Relaxed structures: ZnIn2O4

One point defect at a time was put into ZnIn2O4: In vacancy; Zn vacancy; F interstitial. The perfect cell has 28 atoms. Its lattice was held, and the atoms relaxed.

A neutral In vacancy in ZnIn2O4 (Fd-3m), 28-atom cell, spin-polarized, relaxed in PBEsol (VASP):
{"group": "P2/m", "cell": {"a": 6.317, "b": 6.317, "c": 8.934, "beta": 90.0}, "sites": [["In", "1b", 0, 0.5, 0], ["In", "1c", 0, 0, 0.5], ["In", "1e", 0.5, 0.5, 0], ["In", "4o", 0.2686, 0.2467, 0.2583], ["O", "2m", 0.0227, 0, 0.2546], ["O", "2m", 0.4986, 0, 0.2403], ["O", "2n", 0.027, 0.5, 0.2412], ["O", "2n", 0.4987, 0.5, 0.7541], ["O", "4o", 0.2229, 0.2561, 0.4978], ["O", "4o", 0.25, 0.2621, 0.0085], ["Zn", "2m", 0.2398, 0, 0.8773], ["Zn", "2n", 0.2329, 0.5, 0.6319]]}

A neutral Zn vacancy in ZnIn2O4 (Fd-3m), 28-atom cell, spin-polarized, relaxed in PBEsol (VASP):
{"group": "P-4m2", "cell": {"a": 6.317, "c": 8.934}, "sites": [["In", "4j", 0, 0.2522, 0.3778], ["In", "4k", 0.2536, 0.5, 0.1278], ["O", "4j", 0, 0.2383, 0.6206], ["O", "4j", 0, 0.2816, 0.1403], ["O", "4k", 0.2419, 0.5, 0.3742], ["O", "4k", 0.2625, 0.5, 0.8807], ["Zn", "1c", 0.5, 0.5, 0.5], ["Zn", "2g", 0, 0.5, 0.7522]]}

A neutral F interstitial in ZnIn2O4 (Fd-3m), 28-atom cell, spin-polarized, relaxed in PBEsol (VASP):
29
Lattice="0 -4.4668 -4.4668 0 -4.4668 4.4668 -8.9336 0 0" pbc="T T T"
In -7.826 -3.352 -3.352
O -1.07 -3.415 -3.393
O -5.637 -3.31 -3.212
Zn -2.226 -2.254 -2.226
O -1.163 -5.627 -1.182
O -7.8 -3.299 -1.181
O -5.636 -1.271 -1.173
In -3.341 -5.585 -1.118
O -5.53 -5.446 -1.076
In -5.583 -3.359 -1.125
O -3.367 -3.414 -1.066
In -7.824 -1.128 -1.129
O -1.07 -1.087 -1.065
Zn -0.007 -4.459 -0.021
Zn -4.441 -0.021 0.004
O -5.531 -3.406 0.962
In -5.583 -5.591 1.109
O -3.409 -5.548 1.068
In -3.343 -3.362 1.105
O -1.164 -3.299 1.146
O -7.851 -1.076 1.062
In -1.117 -1.124 1.11
O -7.758 -5.632 1.152
O -3.316 -1.172 1.158
Zn -6.726 -2.23 2.212
F -5.583 -3.359 3.341
In -1.117 -3.357 3.343
O -3.19 -3.297 3.283
O -7.977 -3.417 3.404
